Relaxed structures: GaAlN2

In GaAlN2, every Ga atom was replaced by Ti, In or Au. Each began in the structure of GaAlN2, and the atoms and the lattice relaxed within its symmetry.

InAlN2 (R3m), held on the lattice of GaAlN2, relaxed in PBE (VASP):
{"group": "R3m", "cell": {"a": 3.164, "c": 15.502}, "sites": [["Al", "3a", 0, 0, 0.0009], ["In", "3a", 0, 0, 0.498], ["N", "3a", 0, 0, 0.3646], ["N", "3a", 0, 0, 0.8865]]}
